Relaxed structures: CuCr2S4

The crystal structure of CuCr2S4 was changed from I41/amd to C2/m, P2/m or Fd-3m. The composition was held, and the atoms and the lattice relaxed within each structure's symmetry.

CuCr2S4 (Fd-3m), started as I41/amd, spin-polarized, relaxed in PBE (GPAW):
{"group": "Fd-3m", "origin": 2, "cell": {"a": 9.856}, "sites": [["Cr", "16c", 0, 0, 0], ["Cu", "8b", 0.125, 0.125, 0.625], ["S", "32e", 0.0082, 0.0082, 0.2418]]}

CuCr2S4 (C2/m), spin-polarized, not the ground state, relaxed in PBE (GPAW):
{"group": "C2/m", "cell": {"a": 12.536, "b": 3.361, "c": 5.683, "beta": 115.85}, "sites": [["Cr", "4i", 0.2438, 0, 0.191], ["Cu", "2d", 0, 0.5, 0.5], ["S", "4i", 0.1176, 0.5, 0.9618], ["S", "4i", 0.1475, 0, 0.4874]]}

CuCr2S4 (P2/m), spin-polarized, relaxed in PBE (GPAW):
{"group": "P2/m", "cell": {"a": 5.687, "b": 3.472, "c": 5.918, "beta": 92.61}, "sites": [["Cr", "1b", 0, 0.5, 0], ["Cr", "1c", 0, 0, 0.5], ["Cu", "1g", 0.5, 0, 0.5], ["S", "2m", 0.2295, 0, 0.1736], ["S", "2n", 0.2387, 0.5, 0.6747]]}
